Computed properties of HfNbN2 (P-6)

HfNbN2 was derived from HfWN2 (P-6; itself made from TaN by substitution) by replacing W by Nb.

How was it computed?
PBE: plane-wave DFT (VASP), gave the structure
PET-OMat-S: machine-learned potential, relaxed for itself

Computing times, on virtual CPUs of a shared server
Method | k-points | One run
PBE (VASP) | 7×7×5 | 3.6 min on 1 CPU
PET-OMat-S | n/a | under 1 s on 1 CPU
One run is the wall time to compute the 12-atom cell from scratch, at fixed geometry with those k-points, plus any analysis of its bands, orbitals and charges, which differs between methods.

The density of states is a broadened average over interpolated bands, and can be 20% or more from the value at the Fermi level itself.

Where are the atoms?
The crystal is hexagonal, P-6 (No. 174), with a = 5.317 Å, c = 5.949 Å. Its sites are N 3j (0.0057, 0.4033, 0), 3k (0.0065, 0.3906, 1/2); Hf 1a (0, 0, 0), 2i (2/3, 1/3, 0.250); Nb 2h (1/3, 2/3, 0.251), 1b (0, 0, 1/2).

What is known of its stability?
At 0 K, PET-OMat-S finds no imaginary vibration in a supercell of 48 atoms.

What does the calculation predict?
Property | PBE | PET-OMat-S
Formation energy (eV/atom) | −1.357 | −1.356
Volume per atom (Å³) | 12.14 | 12.21
Bulk modulus (GPa) | n/a | 254
Density of states within 0.4 eV of E_F (states/eV per atom) | 0.38 | n/a

It has no band gap in PBE, and the states at the Fermi level are mainly Nb d and Hf d.